Relaxed structures: GeO2

Films of GeO2 with (001) faces were cut to different thicknesses. Each has the bulk's composition, and bare surfaces. The in-plane lattice was held at the bulk's, and all atoms relaxed.

The (001) surface of GeO2 (C2/m), 6.4 Å film, relaxed in PBE:
12
Lattice="5.9672 0 0 -1.1711 3.5503 0 0 0 17.9376" pbc="T T F"
O 3.108 2.994 6.466
O 1.693 0.558 6.897
O -0.273 1.878 6.897
Ge 1.552 2.48 7.237
Ge 4.665 3.507 7.237
O 1.776 2.554 8.969
O 4.441 3.433 8.969
Ge 1.552 2.48 10.7
Ge 4.665 3.507 10.7
O 1.693 0.558 11.041
O -0.273 1.878 11.041
O 3.108 2.994 11.471

The (001) surface of GeO2 (C2/m), 12.8 Å film, relaxed in PBE:
24
Lattice="5.9672 0 0 -1.1711 3.5503 0 0 0 24.3391" pbc="T T F"
O 3.086 2.986 6.477
O -0.262 1.882 6.877
O 1.698 0.56 6.98
Ge 4.663 3.507 7.203
Ge 1.559 2.483 7.32
O 4.325 3.395 8.92
O 1.728 2.538 9.056
Ge 4.701 3.519 10.602
Ge 1.489 2.459 10.818
O 1.669 0.551 10.901
O -0.35 1.853 10.971
O 3.153 3.008 11.435
O 1.376 2.422 12.904
O 0.083 0.027 13.368
O 4.031 1.33 13.438
Ge 3.04 2.971 13.521
Ge -0.172 1.912 13.737
O 2.801 2.892 15.283
O 0.204 2.035 15.419
Ge 2.97 2.948 17.019
Ge -0.135 1.924 17.136
O 4.002 1.32 17.359
O 4.791 3.549 17.462
O 1.443 2.444 17.862

The (001) surface of GeO2 (C2/m), 19.2 Å film, relaxed in PBE:
36
Lattice="5.9672 0 0 -1.1711 3.5503 0 0 0 30.7407" pbc="T T F"
O 3.077 2.983 6.477
O -0.263 1.882 6.871
O 1.695 0.559 6.999
Ge 4.659 3.505 7.196
Ge 1.557 2.482 7.335
O 4.307 3.389 8.909
O 1.727 2.538 9.073
Ge 4.691 3.516 10.586
Ge 1.464 2.451 10.835
O 1.653 0.545 10.912
O -0.368 1.847 10.937
O 3.148 3.007 11.442
O 1.362 2.418 12.908
O 0.096 0.032 13.437
O 4.055 1.338 13.441
Ge 3.054 2.976 13.477
Ge -0.153 1.918 13.829
O 2.677 2.851 15.22
O 0.164 2.022 15.521
Ge 2.994 2.956 16.911
O 3.916 1.292 17.304
Ge -0.213 1.898 17.264
O 4.753 3.536 17.3
O 1.479 2.456 17.833
O -0.307 1.867 19.299
O 2.359 0.778 19.829
O 3.209 3.027 19.804
Ge 1.377 2.423 19.906
Ge 4.118 1.358 20.154
O 1.114 2.336 21.668
O 4.501 1.485 21.832
Ge 1.284 2.392 23.406
Ge 4.149 1.369 23.545
O 2.317 0.764 23.742
O 3.104 2.992 23.87
O -0.236 1.89 24.263
